Relaxed structures: WMo3N4

In WMo3N4, every Mo atom was replaced by Al or Cr. Each began in the structure of WMo3N4, and the atoms and the lattice relaxed within its symmetry.

WMo3N4 (P-6m2), relaxed in PBE (VASP):
{"group": "P-6m2", "cell": {"a": 2.864, "c": 11.457}, "sites": [["Mo", "1a", 0, 0, 0], ["Mo", "2g", 0, 0, 0.2476], ["N", "2h", "1/3", "2/3", 0.1211], ["N", "2i", "2/3", "1/3", 0.3815], ["W", "1b", 0, 0, 0.5]]}

WAl3N4 (P-6m2), held on the lattice of WMo3N4, relaxed in PBE (VASP):
{"group": "P-6m2", "cell": {"a": 2.864, "c": 11.457}, "sites": [["Al", "1a", 0, 0, 0], ["Al", "2g", 0, 0, 0.2404], ["N", "2h", "1/3", "2/3", 0.1562], ["N", "2i", "2/3", "1/3", 0.3797], ["W", "1b", 0, 0, 0.5]]}
